Relaxed structures: CrH2

In CrH2, every Cr atom was replaced by V or Nb. Each began in the structure of CrH2, and the atoms and the lattice relaxed within its symmetry.

CrH2 (I4/mmm), spin-polarized, relaxed in PBE (VASP):
{"group": "I4/mmm", "cell": {"a": 2.898, "c": 4.228}, "sites": [["Cr", "2a", 0, 0, 0], ["H", "4d", 0, 0.5, 0.25]]}

CrH2 (I4/mmm), spin-polarized, relaxed in PBEsol (Quantum ESPRESSO):
{"group": "I4/mmm", "cell": {"a": 2.867, "c": 4.126}, "sites": [["Cr", "2a", 0, 0, 0], ["H", "4d", 0, 0.5, 0.25]]}

CrH2 (I4/mmm), spin-polarized, relaxed in r2SCAN (VASP) (doubtful: it relaxed to a cell whose proportions differ from the given one's by over 8%):
{"group": "I4/mmm", "cell": {"a": 3.123, "c": 4.147}, "sites": [["Cr", "2a", 0, 0, 0], ["H", "4d", 0, 0.5, 0.25]]}

VH2 (Fm-3m), relaxed in PBE (VASP):
{"group": "Fm-3m", "cell": {"a": 4.211}, "sites": [["H", "8c", 0.25, 0.25, 0.25], ["V", "4a", 0, 0, 0]]}

NbH2 (Fm-3m), relaxed in PBE (VASP):
{"group": "Fm-3m", "cell": {"a": 4.556}, "sites": [["H", "8c", 0.25, 0.25, 0.25], ["Nb", "4a", 0, 0, 0]]}

VH2 (I4/mmm), held on the lattice of CrH2, relaxed in PBE (VASP):
{"group": "I4/mmm", "cell": {"a": 2.898, "c": 4.228}, "sites": [["H", "4d", 0, 0.5, 0.25], ["V", "2a", 0, 0, 0]]}

VH2 (I4/mmm), held on the lattice of CrH2, relaxed in PBEsol (Quantum ESPRESSO):
{"group": "I4/mmm", "cell": {"a": 2.866, "c": 4.126}, "sites": [["H", "4d", 0, 0.5, 0.25], ["V", "2a", 0, 0, 0]]}

VH2 (I4/mmm), held on the lattice of CrH2, relaxed in r2SCAN (VASP) (doubtful: it relaxed to a cell whose proportions differ from the given one's by over 8%):
{"group": "I4/mmm", "cell": {"a": 3.123, "c": 4.148}, "sites": [["H", "4d", 0, 0.5, 0.25], ["V", "2a", 0, 0, 0]]}
